Relaxed structures: ThOsH6

Hydrostatic pressure was applied to ThOsH6. The atoms and the lattice relaxed at each pressure.

ThOsH6 (R-3m), relaxed in PBEsol (VASP):
{"group": "R-3m", "cell": {"a": 4.513, "c": 11.317}, "sites": [["H", "18h", 0.0386, 0.5193, 0.9107], ["Os", "3b", 0, 0, 0.5], ["Th", "3a", 0, 0, 0]]}

ThOsH6 (R-3m), relaxed in PBEsol+SOC (our DFT code):
{"group": "R-3m", "cell": {"a": 4.508, "c": 11.335}, "sites": [["H", "18h", 0.0376, 0.5188, 0.9107], ["Os", "3b", 0, 0, 0.5], ["Th", "3a", 0, 0, 0]]}

ThOsH6 (R-3m), relaxed in PBEsol0 (our DFT code):
{"group": "R-3m", "cell": {"a": 4.501, "c": 11.391}, "sites": [["H", "18h", 0.0341, 0.5171, 0.9106], ["Os", "3b", 0, 0, 0.5], ["Th", "3a", 0, 0, 0]]}

ThOsH6 (R-3m), relaxed in HSE06 (our DFT code):
{"group": "R-3m", "cell": {"a": 4.524, "c": 11.535}, "sites": [["H", "18h", 0.0306, 0.5153, 0.911], ["Os", "3b", 0, 0, 0.5], ["Th", "3a", 0, 0, 0]]}

ThOsH6 (R-3m), at 2 GPa, relaxed in r2SCAN (our DFT code):
{"group": "R-3m", "cell": {"a": 4.523, "c": 11.533}, "sites": [["H", "18h", 0.0294, 0.5147, 0.9112], ["Os", "3b", 0, 0, 0.5], ["Th", "3a", 0, 0, 0]]}

ThOsH6 (R-3m), at 2 GPa, relaxed in PBEsol (VASP):
{"group": "R-3m", "cell": {"a": 4.493, "c": 11.217}, "sites": [["H", "18h", 0.0414, 0.5207, 0.9104], ["Os", "3b", 0, 0, 0.5], ["Th", "3a", 0, 0, 0]]}

ThOsH6 (R-3m), at 2 GPa, relaxed in PBEsol+SOC (our DFT code):
{"group": "R-3m", "cell": {"a": 4.488, "c": 11.233}, "sites": [["H", "18h", 0.0404, 0.5202, 0.9104], ["Os", "3b", 0, 0, 0.5], ["Th", "3a", 0, 0, 0]]}

ThOsH6 (R-3m), at 2 GPa, relaxed in PBEsol0 (our DFT code):
{"group": "R-3m", "cell": {"a": 4.482, "c": 11.296}, "sites": [["H", "18h", 0.0366, 0.5183, 0.9104], ["Os", "3b", 0, 0, 0.5], ["Th", "3a", 0, 0, 0]]}

ThOsH6 (R-3m), at 2 GPa, relaxed in HSE06 (our DFT code):
{"group": "R-3m", "cell": {"a": 4.503, "c": 11.439}, "sites": [["H", "18h", 0.0332, 0.5166, 0.9109], ["Os", "3b", 0, 0, 0.5], ["Th", "3a", 0, 0, 0]]}

ThOsH6 (R-3m), at 4 GPa, relaxed in r2SCAN (our DFT code):
{"group": "R-3m", "cell": {"a": 4.503, "c": 11.442}, "sites": [["H", "18h", 0.0319, 0.5159, 0.911], ["Os", "3b", 0, 0, 0.5], ["Th", "3a", 0, 0, 0]]}

ThOsH6 (R-3m), at 4 GPa, relaxed in PBEsol (VASP):
{"group": "R-3m", "cell": {"a": 4.475, "c": 11.123}, "sites": [["H", "18h", 0.044, 0.522, 0.9102], ["Os", "3b", 0, 0, 0.5], ["Th", "3a", 0, 0, 0]]}

ThOsH6 (R-3m), at 4 GPa, relaxed in PBEsol+SOC (our DFT code):
{"group": "R-3m", "cell": {"a": 4.469, "c": 11.137}, "sites": [["H", "18h", 0.043, 0.5215, 0.9102], ["Os", "3b", 0, 0, 0.5], ["Th", "3a", 0, 0, 0]]}

ThOsH6 (R-3m), at 4 GPa, relaxed in PBEsol0 (our DFT code):
{"group": "R-3m", "cell": {"a": 4.463, "c": 11.209}, "sites": [["H", "18h", 0.0388, 0.5194, 0.9103], ["Os", "3b", 0, 0, 0.5], ["Th", "3a", 0, 0, 0]]}

ThOsH6 (R-3m), at 4 GPa, relaxed in HSE06 (our DFT code):
{"group": "R-3m", "cell": {"a": 4.484, "c": 11.347}, "sites": [["H", "18h", 0.0355, 0.5178, 0.9107], ["Os", "3b", 0, 0, 0.5], ["Th", "3a", 0, 0, 0]]}

ThOsH6 (R-3m), at 6 GPa, relaxed in r2SCAN (our DFT code):
{"group": "R-3m", "cell": {"a": 4.484, "c": 11.355}, "sites": [["H", "18h", 0.0342, 0.5171, 0.9109], ["Os", "3b", 0, 0, 0.5], ["Th", "3a", 0, 0, 0]]}

ThOsH6 (R-3m), at 6 GPa, relaxed in PBEsol (VASP):
{"group": "R-3m", "cell": {"a": 4.458, "c": 11.034}, "sites": [["H", "18h", 0.0464, 0.5232, 0.91], ["Os", "3b", 0, 0, 0.5], ["Th", "3a", 0, 0, 0]]}

ThOsH6 (R-3m), at 6 GPa, relaxed in PBEsol+SOC (our DFT code):
{"group": "R-3m", "cell": {"a": 4.452, "c": 11.046}, "sites": [["H", "18h", 0.0454, 0.5227, 0.91], ["Os", "3b", 0, 0, 0.5], ["Th", "3a", 0, 0, 0]]}

ThOsH6 (R-3m), at 6 GPa, relaxed in PBEsol0 (our DFT code):
{"group": "R-3m", "cell": {"a": 4.446, "c": 11.128}, "sites": [["H", "18h", 0.0411, 0.5205, 0.9101], ["Os", "3b", 0, 0, 0.5], ["Th", "3a", 0, 0, 0]]}

ThOsH6 (R-3m), at 6 GPa, relaxed in HSE06 (our DFT code):
{"group": "R-3m", "cell": {"a": 4.466, "c": 11.261}, "sites": [["H", "18h", 0.0378, 0.5189, 0.9105], ["Os", "3b", 0, 0, 0.5], ["Th", "3a", 0, 0, 0]]}
